Relaxed structures: PdAu2Sn4

Films of PdAu2Sn4 with (010) faces were cut to different thicknesses. Each has the bulk's composition, and bare surfaces. Indices refer to the conventional cell of the ordered crystal (C2/m). The in-plane lattice was held at the bulk's, and all atoms relaxed.

The (010) surface of PdAu2Sn4 (C2/m), 4.2 Å film, relaxed in r2SCAN:
14
Lattice="11.1291 -0.0246 0 -0.1681 6.8904 0 0 0 15.0849" pbc="T T F"
Sn 6.488 1.116 5.976
Sn 4.473 5.75 5.976
Sn 1.094 1.9 6.684
Sn 9.867 4.965 6.684
Pd 5.48 3.433 6.827
Au 8.081 3.097 7.521
Au 2.88 3.769 7.521
Au 8.529 0.311 7.564
Au 2.432 6.554 7.564
Pd 0 0 8.258
Sn 4.387 1.532 8.401
Sn 6.574 5.333 8.401
Sn 10.121 2.292 9.109
Sn 0.84 4.573 9.109

The (010) surface of PdAu2Sn4 (C2/m), 4.2 Å film, relaxed in PBEsol:
14
Lattice="11.0531 0 0 -0.1518 6.8501 0 0 0 15.0849" pbc="T T F"
Sn 6.462 1.13 5.954
Sn 4.439 5.72 5.954
Sn 1.088 1.909 6.732
Sn 9.814 4.941 6.732
Pd 5.451 3.425 6.804
Au 8.488 0.342 7.548
Au 8.015 3.083 7.537
Au 2.886 3.767 7.537
Au 2.413 6.508 7.548
Pd 0 0 8.281
Sn 4.363 1.516 8.352
Sn 6.538 5.334 8.352
Sn 10.042 2.295 9.131
Sn 0.86 4.555 9.131

The (010) surface of PdAu2Sn4 (C2/m), 6.3 Å film, relaxed in r2SCAN:
21
Lattice="11.1291 -0.0246 0 -0.1681 6.8904 0 0 0 17.1698" pbc="T T F"
Sn 6.648 1.052 6.029
Sn 4.313 5.814 6.029
Pd 5.48 3.433 6.522
Sn 1.843 1.022 6.831
Sn 9.118 5.844 6.831
Au 8.15 3.322 6.941
Au 2.81 3.544 6.941
Pd 0 0 8.585
Au 7.759 0.548 8.585
Sn 4.87 1.771 8.585
Sn 10.061 2.399 8.585
Sn 0.9 4.467 8.585
Sn 6.091 5.095 8.585
Au 3.202 6.317 8.585
Au 8.15 3.322 10.229
Au 2.81 3.544 10.229
Sn 1.843 1.022 10.338
Sn 9.118 5.844 10.338
Pd 5.48 3.433 10.648
Sn 6.648 1.052 11.141
Sn 4.313 5.814 11.141

The (010) surface of PdAu2Sn4 (C2/m), 6.3 Å film, relaxed in PBEsol:
21
Lattice="11.0531 0 0 -0.1518 6.8501 0 0 0 17.1698" pbc="T T F"
Sn 6.62 1.06 6.007
Sn 4.281 5.79 6.007
Pd 5.451 3.425 6.514
Sn 1.873 1.019 6.873
Sn 9.029 5.831 6.873
Au 8.069 3.309 7.012
Au 2.832 3.541 7.012
Pd 0 0 8.585
Au 7.675 0.649 8.585
Sn 4.826 1.762 8.585
Sn 10.025 2.394 8.585
Sn 0.876 4.456 8.585
Sn 6.076 5.088 8.585
Au 3.226 6.201 8.585
Au 8.069 3.309 10.158
Au 2.832 3.541 10.158
Sn 1.873 1.019 10.297
Sn 9.029 5.831 10.297
Pd 5.451 3.425 10.655
Sn 6.62 1.06 11.163
Sn 4.281 5.79 11.163

The (010) surface of PdAu2Sn4 (C2/m), 8.3 Å film, relaxed in r2SCAN:
28
Lattice="11.1291 -0.0246 0 -0.1681 6.8904 0 0 0 19.2547" pbc="T T F"
Sn 1.938 0.763 6.49
Sn 9.023 6.103 6.49
Sn 6.697 1.043 6.615
Au 2.807 3.335 6.622
Au 8.154 3.531 6.622
Sn 4.264 5.823 6.615
Pd 5.48 3.433 6.854
Pd 0 0 8.211
Sn 10.005 2.402 8.187
Sn 0.956 4.464 8.187
Sn 4.305 2.072 8.847
Sn 6.656 4.794 8.847
Au 8.186 0.306 8.933
Au 2.775 6.56 8.933
Au 8.423 3.103 10.322
Au 2.538 3.763 10.322
Sn 1.175 1.361 10.408
Sn 9.786 5.505 10.408
Pd 5.48 3.433 11.044
Sn 6.605 1.007 11.067
Sn 4.356 5.859 11.067
Pd 0 0 12.4
Au 2.674 0.098 12.633
Sn 9.913 2.365 12.64
Sn 1.048 4.5 12.64
Au 8.287 6.768 12.633
Sn 3.542 2.67 12.765
Sn 7.419 4.196 12.765

The (010) surface of PdAu2Sn4 (C2/m), 8.3 Å film, relaxed in PBEsol:
28
Lattice="11.0531 0 0 -0.1518 6.8501 0 0 0 19.2547" pbc="T T F"
Sn 1.95 0.769 6.587
Au 2.824 3.319 6.64
Au 8.078 3.531 6.64
Sn 8.951 6.081 6.587
Sn 6.653 1.062 6.675
Sn 4.248 5.788 6.675
Pd 5.451 3.425 6.932
Sn 9.961 2.395 8.102
Sn 0.94 4.455 8.102
Pd 0 0 8.257
Sn 4.29 2.01 8.882
Sn 6.611 4.84 8.882
Au 8.135 0.377 9.017
Au 2.766 6.474 9.017
Au 8.369 3.048 10.237
Au 2.533 3.802 10.237
Sn 1.16 1.415 10.373
Sn 9.741 5.435 10.373
Pd 5.451 3.425 10.997
Sn 6.543 1.03 11.152
Sn 4.359 5.821 11.152
Pd 0 0 12.323
Au 2.627 0.106 12.614
Sn 9.85 2.363 12.579
Sn 1.051 4.487 12.579
Au 8.274 6.744 12.614
Sn 3.5 2.656 12.668
Sn 7.401 4.194 12.668
